Monoclinic Ga4Al2As3P3 from first principles

Ga4Al2As3P3 was built from Ga2AlP3 (I-4m2; itself made from GaP by substitution) by replacing 50% of the P by As in an ordered pattern.

The geometry is from PBEsol (420 eV cutoff) under symmetry constraints. Single-point runs followed with the hybrid HSE06. Values from the machine-learned potential PET-OMAD-S follow a separate relaxation.

Computing times, on virtual CPUs of a shared Intel Xeon (Granite Rapids) server
Method | k-points | One run
PBEsol | 5×5×5 | 2.8 min on 1 CPU
r2SCAN | 5×5×5 | 76 s on 2 CPUs
HSE06 | 3×3×3 | 11 min on 2 CPUs
PET-OMAD-S | n/a | under 1 s on 1 CPU
One run is the wall time to compute the 12-atom cell from scratch, at fixed geometry with those k-points, plus any analysis of its bands, orbitals and charges, which differs between methods.

The formation energy's elemental references include orthorhombic P.

The crystal is monoclinic (C2). Its primitive cell in POSCAR format:
Ga4Al2As3P3
1.0
3.9304 3.9301 0
3.9298 -3.9295 0
-1.9652 -1.965 -8.3242
Al As P Ga
2 3 3 4
Direct
0.9897 0.0029 0.0001
0.5104 0.4971 0.0001
0.9988 0.25 0.4977
0.3344 0.25 0.1688
0.1668 0.75 0.8335
0.5011 0.75 0.5021
0.8327 0.75 0.1654
0.6662 0.25 0.8325
0.8236 0.4974 0.6661
0.3425 0.0026 0.6661
0.6664 0.9855 0.3338
0.1675 0.5145 0.3338

Band gap (eV): PBEsol gives 1.30, HSE06 gives 2.05
Formation energy (eV/atom): PBEsol gives −0.405, PET-OMAD-S gives −0.400
Volume per atom (Å³): PBEsol gives 21.43, PET-OMAD-S gives 21.45
Bulk modulus (GPa): PBEsol gives 78, PET-OMAD-S gives 73

In PBEsol the gap is direct in this ordered cell; the valence edge is mainly As p and P p.

At 0 K, PBEsol finds no imaginary vibration at the zone centre. Its PBEsol energy of mixing from Ga2AlP3 and Ga2AlAs3 in the I-4m2 structure is +4 meV/atom.